Computed properties of HfNb2V3N6 (P3m1)

The starting structure is that of NbN (P6_3/mmc), with 1/2 of the Nb replaced by V and 1/6 of the Nb replaced by Hf in one ordered arrangement.

Quantum ESPRESSO relaxed the cell in PBE, with GBRV 1.5 ultrasoft PBE pseudopotentials, cutoffs of 45 Ry for the orbitals and 360 Ry for the density, and Gaussian smearing of 0.1 eV. A copy was also relaxed with the machine-learned potential SevenNet-0.

Computing times, on virtual CPUs of a shared server
Method | k-points | One run
PBE (Quantum ESPRESSO) | 13×13×2 | 5.9 min on 8 CPUs
SevenNet-0 | n/a | under 1 s on 1 CPU
One run is the wall time to compute the 12-atom cell from scratch, at fixed geometry with those k-points, plus any analysis of its bands, orbitals and charges, which differs between methods.

The density of states is a broadened average over interpolated bands, and can be 20% or more from the value at the Fermi level itself.

Method | Formation energy (eV/atom) | Volume per atom (Å³) | Density of states within 0.4 eV of E_F (states/eV per atom)
PBE | −1.114 | 9.87 | 0.39
SevenNet-0 | −1.069 | 9.86 | n/a

It has no band gap in PBE, and the states at the Fermi level are mainly V d.

At 0 K, SevenNet-0 finds it unstable, with imaginary vibration at the zone centre (down to 145i cm⁻¹).

The crystal is trigonal, P3m1 (No. 156), with a = 2.919 Å, c = 16.039 Å. Its sites are N 1b (1/3, 2/3, 0.1717), 1b (1/3, 2/3, 0.9988), 1b (1/3, 2/3, 0.5042), 1b (1/3, 2/3, 0.3466), 1b (1/3, 2/3, 0.8172), 1b (1/3, 2/3, 0.6613); V 1a (0, 0, 0.5829), 1c (2/3, 1/3, 0.4259), 1c (2/3, 1/3, 0.7407); Nb 1a (0, 0, 0.2597), 1c (2/3, 1/3, 0.0838); Hf 1a (0, 0, 0.9073).